Relaxed structures: In3GaO6

In In3GaO6, every In atom was replaced by Al or Sc. Each began in the structure of In3GaO6, and the atoms and the lattice relaxed within its symmetry.

Sc3GaO6 (R3), relaxed in PBEsol (ABINIT):
{"group": "R3", "cell": {"a": 5.232, "c": 13.956}, "sites": [["Ga", "3a", 0, 0, 0.1463], ["O", "9b", 0.006, 0.7089, 0.2482], ["O", "9b", 0.0182, 0.3704, 0.417], ["Sc", "3a", 0, 0, 0.358], ["Sc", "3a", 0, 0, 0.6434], ["Sc", "3a", 0, 0, 0.8566]]}
